Relaxed structures: Ba2NbSnO6

Biaxial strain was applied to Ba2NbSnO6 in the (001) plane. Positive strain is tensile. The atoms and the rest of the lattice relaxed, so that the only stress is the imposed one.

Ba2NbSnO6 (P4/mmm), -0.75% biaxial strain in the (001) plane, relaxed in PBEsol (VASP) (doubtful):
{"group": "P4/mmm", "cell": {"a": 4.117, "c": 8.338}, "sites": [["Ba", "2h", 0.5, 0.5, 0.2506], ["Nb", "1b", 0, 0, 0.5], ["O", "2e", 0, 0.5, 0.5], ["O", "2f", 0, 0.5, 0], ["O", "2g", 0, 0, 0.2622], ["Sn", "1a", 0, 0, 0]]}

Ba2NbSnO6 (P4/mmm), -1.5% biaxial strain in the (001) plane, relaxed in PBEsol (VASP) (doubtful):
{"group": "P4/mmm", "cell": {"a": 4.086, "c": 8.364}, "sites": [["Ba", "2h", 0.5, 0.5, 0.2504], ["Nb", "1b", 0, 0, 0.5], ["O", "2e", 0, 0.5, 0.5], ["O", "2f", 0, 0.5, 0], ["O", "2g", 0, 0, 0.2594], ["Sn", "1a", 0, 0, 0]]}

Ba2NbSnO6 (P4/mmm), -2.25% biaxial strain in the (001) plane, relaxed in PBEsol (VASP) (doubtful):
{"group": "P4/mmm", "cell": {"a": 4.055, "c": 8.403}, "sites": [["Ba", "2h", 0.5, 0.5, 0.25], ["Nb", "1b", 0, 0, 0.5], ["O", "2e", 0, 0.5, 0.5], ["O", "2f", 0, 0.5, 0], ["O", "2g", 0, 0, 0.2578], ["Sn", "1a", 0, 0, 0]]}

Ba2NbSnO6 (P4/mmm), -2.25% biaxial strain in the (001) plane, other dimensions held, relaxed in PBEsol (VASP) (doubtful):
{"group": "P4/mmm", "cell": {"a": 4.055, "c": 8.319}, "sites": [["Ba", "2h", 0.5, 0.5, 0.2502], ["Nb", "1b", 0, 0, 0.5], ["O", "2e", 0, 0.5, 0.5], ["O", "2f", 0, 0.5, 0], ["O", "2g", 0, 0, 0.2569], ["Sn", "1a", 0, 0, 0]]}
